Relaxed structures: TaTe2

The crystal structure of TaTe2 was changed from octahedral (1T) to pyrite or trigonal prismatic (2H). The composition was held, and the atoms and the lattice relaxed within each structure's symmetry.

TaTe2 (P-3m1), relaxed in optB88-vdW (VASP):
{"group": "P-3m1", "cell": {"a": 3.725, "c": 6.941}, "sites": [["Ta", "1a", 0, 0, 0], ["Te", "2d", "1/3", "2/3", 0.2618]]}

TaTe2 (Pa-3), unstable to distortion according to a learned potential, relaxed in r2SCAN+D3(BJ) (our DFT code):
{"group": "Pa-3", "cell": {"a": 6.819}, "sites": [["Ta", "4a", 0, 0, 0], ["Te", "8c", 0.1407, 0.6407, 0.8593]]}

TaTe2 (Pa-3), unstable to distortion according to a learned potential, relaxed in rVV10 (our DFT code):
{"group": "Pa-3", "cell": {"a": 6.946}, "sites": [["Ta", "4a", 0, 0, 0], ["Te", "8c", 0.1415, 0.6415, 0.8585]]}

TaTe2 (Pa-3), unstable to distortion according to a learned potential, relaxed in optB88-vdW (VASP):
{"group": "Pa-3", "cell": {"a": 6.891}, "sites": [["Ta", "4a", 0, 0, 0], ["Te", "8c", 0.1411, 0.6411, 0.8589]]}

TaTe2 (Pa-3), unstable to distortion according to a learned potential, relaxed in HSE06+D3(BJ) (our DFT code):
{"group": "Pa-3", "cell": {"a": 6.716}, "sites": [["Ta", "4a", 0, 0, 0], ["Te", "8c", 0.1395, 0.6395, 0.8605]]}

TaTe2 (P63/mmc), relaxed in r2SCAN+D3(BJ) (our DFT code):
{"group": "P6_3/mmc", "cell": {"a": 3.679, "c": 14.028}, "sites": [["Ta", "2c", "1/3", "2/3", 0.25], ["Te", "4f", "1/3", "2/3", 0.6208]]}

TaTe2 (P63/mmc), relaxed in rVV10 (our DFT code):
{"group": "P6_3/mmc", "cell": {"a": 3.733, "c": 14.089}, "sites": [["Ta", "2c", "1/3", "2/3", 0.25], ["Te", "4f", "1/3", "2/3", 0.6191]]}

TaTe2 (P63/mmc), relaxed in optB88-vdW (VASP):
{"group": "P6_3/mmc", "cell": {"a": 3.708, "c": 14.102}, "sites": [["Ta", "2c", "1/3", "2/3", 0.25], ["Te", "4f", "1/3", "2/3", 0.6199]]}

TaTe2 (P63/mmc), relaxed in r2SCAN+rVV10 (VASP):
{"group": "P6_3/mmc", "cell": {"a": 3.69, "c": 14.121}, "sites": [["Ta", "2c", "1/3", "2/3", 0.25], ["Te", "4f", "1/3", "2/3", 0.6214]]}

TaTe2 (P63/mmc), relaxed in HSE06+D3(BJ) (our DFT code):
{"group": "P6_3/mmc", "cell": {"a": 3.579, "c": 13.35}, "sites": [["Ta", "2c", "1/3", "2/3", 0.25], ["Te", "4f", "1/3", "2/3", 0.6132]]}
